Crystal record: Y2Sc3In3N8 (Pmm2)

The starting structure is that of ScN (Fm-3m), with 3/8 of the Sc replaced by In and 1/4 of the Sc replaced by Y in one ordered arrangement.

Our DFT code relaxed the cell in PBE, with our DFT code's soft PAW datasets, plane waves to 420 eV, Gaussian smearing of 0.02 eV. That geometry also served for the hybrid r2SCANh (VASP). A copy was also relaxed with the machine-learned potential PET-OMat-S.

Computing times, on virtual CPUs of a shared Intel Xeon (Granite Rapids) server
Method | k-points | One run
PBE (our DFT code) | 8×6×2 | 2.2 min on 1 CPU
r2SCAN (our DFT code) | 8×6×2 | 2.1 min on 4 CPUs
r2SCANh (VASP) | 5×3×1 | not given
PET-OMat-S | n/a | under 1 s on 1 CPU
One run is the wall time to compute the 16-atom cell from scratch, at fixed geometry with those k-points, plus any analysis of its bands, orbitals and charges, which differs between methods.

The r2SCANh k-mesh misses a band edge, which was reached by a step of 0.24 eV along the PBE bands.

Orthorhombic, Pmm2 (No. 25), with a = 3.314 Å, b = 4.732 Å, c = 13.178 Å
N 1b (0, 1/2, 0.0053), 1c (1/2, 0, 0.8772), 1b (0, 1/2, 0.7545), 1c (1/2, 0, 0.6380), 1b (0, 1/2, 0.4990), 1c (1/2, 0, 0.3742), 1b (0, 1/2, 0.2375), 1c (1/2, 0, 0.1135)
Sc 1a (0, 0, 0.0001), 1a (0, 0, 0.7577), 1d (1/2, 1/2, 0.1176)
Y 1a (0, 0, 0.5068), 1d (1/2, 1/2, 0.3676)
In 1d (1/2, 1/2, 0.8782), 1d (1/2, 1/2, 0.6295), 1a (0, 0, 0.2431)

Property | PBE | r2SCANh | PET-OMat-S
Band gap (eV) | 1.05 | 2.12 | n/a
Formation energy (eV/atom) | −0.957 | n/a | −1.042
Volume per atom (Å³) | 12.91 | n/a | 12.92
Bulk modulus (GPa) | 170 | n/a | 166
Harmonic-mean electron mass (m_e) | 0.268 | n/a | n/a

In PBE the gap is nearly direct; the valence edge is mainly N p; the conduction edge is mainly Sc d and Y d.

At 0 K, PBE finds no imaginary vibration at the zone centre.